Relaxed structures: TaNb2MoS8

One point defect at a time was put into TaNb2MoS8: S vacancy (site 1 of 4); S vacancy (site 3 of 4); Nb vacancy (site 1 of 2). The perfect cell has 24 atoms. Its lattice was held, and the atoms relaxed.

TaNb2MoS8 (Pmm2), relaxed in rVV10:
{"group": "Pmm2", "cell": {"a": 3.335, "b": 12.3, "c": 5.781}, "sites": [["Mo", "1a", 0, 0, 0.8345], ["Nb", "1b", 0, 0.5, 0.1676], ["Nb", "1d", 0.5, 0.5, 0.6655], ["S", "2g", 0, 0.1272, 0.1636], ["S", "2g", 0, 0.3711, 0.8334], ["S", "2h", 0.5, 0.1254, 0.6706], ["S", "2h", 0.5, 0.3708, 0.3332], ["Ta", "1c", 0.5, 0, 0.3309]]}

A neutral S vacancy (site 1 of 4) in TaNb2MoS8 (Pmm2), 24-atom cell, relaxed in r2SCAN+D3(BJ):
23
Lattice="-6.5869 0 0 3.2934 0 5.7116 0 12.2196 0" pbc="T T T"
Mo -3.207 12.208 0.888
Mo -0.086 12.208 0.888
S -3.304 4.526 0.964
S 0.011 4.526 0.964
S -3.306 7.675 0.966
S 0.012 7.675 0.966
S -1.647 10.651 1.848
S -1.647 1.527 1.873
Nb -4.94 6.096 1.913
Nb -1.647 6.103 1.857
S -4.94 11.086 1.894
S 1.647 4.523 3.802
S -1.647 4.577 3.812
S -1.647 7.629 3.815
S 1.647 7.674 3.801
Ta -1.647 12.178 3.772
Ta 1.647 12.173 3.948
S -3.274 1.538 4.749
S -0.019 1.538 4.749
Nb -3.341 6.1 4.792
Nb 0.048 6.1 4.792
S -3.305 10.616 4.802
S 0.011 10.616 4.802

A neutral S vacancy (site 1 of 4) in TaNb2MoS8 (Pmm2), 24-atom cell, relaxed in rVV10:
23
Lattice="-6.6702 0 0 3.3351 0 5.7807 0 12.2998 0" pbc="T T T"
Mo -3.252 12.291 0.906
Mo -0.083 12.291 0.906
S -3.342 4.546 0.972
S 0.007 4.546 0.972
S -3.345 7.734 0.973
S 0.009 7.734 0.973
S -1.668 1.554 1.898
Nb -5.003 6.133 1.935
Nb -1.668 6.142 1.893
S -1.668 10.713 1.878
S -5.003 11.125 1.918
S 1.668 4.541 3.85
S 1.668 7.734 3.849
Ta -1.668 12.262 3.825
S -1.668 4.585 3.856
S -1.668 7.7 3.859
Ta 1.668 12.257 3.987
S -3.317 1.564 4.809
S -0.018 1.564 4.809
Nb -3.37 6.139 4.839
Nb 0.035 6.139 4.839
S -3.346 10.68 4.86
S 0.01 10.68 4.86

A neutral S vacancy (site 3 of 4) in TaNb2MoS8 (Pmm2), 24-atom cell, relaxed in r2SCAN+D3(BJ):
23
Lattice="-6.5869 0 0 3.2934 0 5.7116 0 12.2196 0" pbc="T T T"
S -3.293 4.529 0.933
S 0 4.577 0.946
S 0 7.632 0.946
S -3.293 7.678 0.932
Mo 0 12.182 0.98
Mo -3.293 0.006 1.077
S -4.956 1.537 1.9
S -1.631 1.537 1.9
Nb -4.894 6.104 1.926
Nb -1.693 6.104 1.926
S -4.909 10.638 1.891
S -1.678 10.638 1.891
Ta -1.757 12.177 3.741
Ta 1.757 12.177 3.741
S -1.637 4.528 3.807
S 1.637 4.528 3.807
S -1.636 7.676 3.806
S 1.636 7.676 3.806
Nb -3.293 6.102 4.699
S -3.293 1.532 4.806
Nb 0 6.099 4.751
S -3.293 10.604 4.766
S 0 11.043 4.785

A neutral S vacancy (site 3 of 4) in TaNb2MoS8 (Pmm2), 24-atom cell, relaxed in rVV10:
23
Lattice="-6.6702 0 0 3.3351 0 5.7807 0 12.2998 0" pbc="T T T"
S -3.335 4.547 0.946
S -3.335 7.738 0.944
S 0 4.587 0.955
S 0 7.702 0.955
Mo 0 12.263 0.991
Mo -3.335 0.009 1.088
S -5.019 1.563 1.925
S -1.651 1.563 1.925
Nb -4.968 6.143 1.939
Nb -1.703 6.143 1.939
S -4.975 10.699 1.915
S -1.695 10.699 1.915
S -1.66 4.546 3.848
S 1.66 4.546 3.848
S -1.659 7.735 3.849
S 1.659 7.735 3.849
Ta -1.774 12.261 3.794
Ta 1.774 12.261 3.794
Nb -3.335 6.141 4.767
Nb 0 6.136 4.807
S -3.335 10.665 4.825
S 0 11.095 4.844
S -3.335 1.558 4.868

A neutral Nb vacancy (site 1 of 2) in TaNb2MoS8 (Pmm2), 24-atom cell, relaxed in r2SCAN+D3(BJ):
{"group": "Amm2", "cell": {"a": 12.22, "b": 6.587, "c": 11.423}, "sites": [["Mo", "4d", 0, 0.2498, 0.8331], ["Nb", "2b", 0.5, 0, 0.9102], ["Nb", "4e", 0.5, 0.2415, 0.6687], ["S", "4c", 0.1238, 0, 0.9155], ["S", "4c", 0.1242, 0, 0.4156], ["S", "4c", 0.3714, 0, 0.5887], ["S", "4c", 0.3745, 0, 0.0824], ["S", "8f", 0.1262, 0.2499, 0.1689], ["S", "8f", 0.3713, 0.2407, 0.8293], ["Ta", "2a", 0, 0, 0.0862], ["Ta", "2a", 0, 0, 0.5857]]}

A neutral Nb vacancy (site 1 of 2) in TaNb2MoS8 (Pmm2), 24-atom cell, relaxed in rVV10:
{"group": "Amm2", "cell": {"a": 12.3, "b": 6.67, "c": 11.561}, "sites": [["Mo", "4d", 0, 0.2499, 0.8335], ["Nb", "2b", 0.5, 0, 0.91], ["Nb", "4e", 0.5, 0.2415, 0.6685], ["S", "4c", 0.1252, 0, 0.9158], ["S", "4c", 0.1255, 0, 0.4157], ["S", "4c", 0.3707, 0, 0.5879], ["S", "4c", 0.3738, 0, 0.0823], ["S", "8f", 0.1273, 0.2498, 0.169], ["S", "8f", 0.3705, 0.2416, 0.8296], ["Ta", "2a", 0, 0, 0.0858], ["Ta", "2a", 0, 0, 0.5854]]}
